Computed properties of Ta3Nb3Sn2 (Pmm2)

The starting structure is that of Nb3Sn (Pm-3n), with 1/2 of the Nb replaced by Ta in one ordered arrangement.

Method
PBEsol: plane-wave DFT (VASP), gave the structure
PET-OMat-S: machine-learned potential, relaxed for itself

Computing times, on virtual CPUs of a shared server
Method | k-points | One run
PBEsol (VASP) | 7×7×7 | 3.1 min on 2 CPUs
PET-OMat-S | n/a | under 1 s on 1 CPU
One run is the wall time to compute the 8-atom cell from scratch, at fixed geometry with those k-points, plus any analysis of its bands, orbitals and charges, which differs between methods.

The density of states is a broadened average over interpolated bands, and can be 20% or more from the value at the Fermi level itself. The orbitals' densities at the program's own Fermi level add up to more than the PBEsol density of states. Two such values in three are over 10% too low, and some by half.

Structure
data_Ta3Nb3Sn2
_symmetry_space_group_name_H-M 'Pmm2'
_symmetry_Int_Tables_number 25
_cell_length_a 5.2
_cell_length_b 5.321
_cell_length_c 5.257
_cell_angle_alpha 90
_cell_angle_beta 90
_cell_angle_gamma 90
loop_
_atom_site_label
_atom_site_fract_x
_atom_site_fract_y
_atom_site_fract_z
Nb1 0 0.5 0.7559
Nb2 0.2549 0 0.4987
Sn1 0 0 0.9982
Sn2 0.5 0.5 0.5021
Ta1 0 0.5 0.243
Ta2 0.5 0.2527 0.0017

Stability
At 0 K, PBEsol finds it unstable against strain.

Properties
Property | PBEsol | PET-OMat-S
Formation energy (eV/atom) | −0.154 | −0.106
Bulk modulus (GPa) | n/a | 159
Density of states within 0.4 eV of E_F (states/eV per atom) | 0.96 | n/a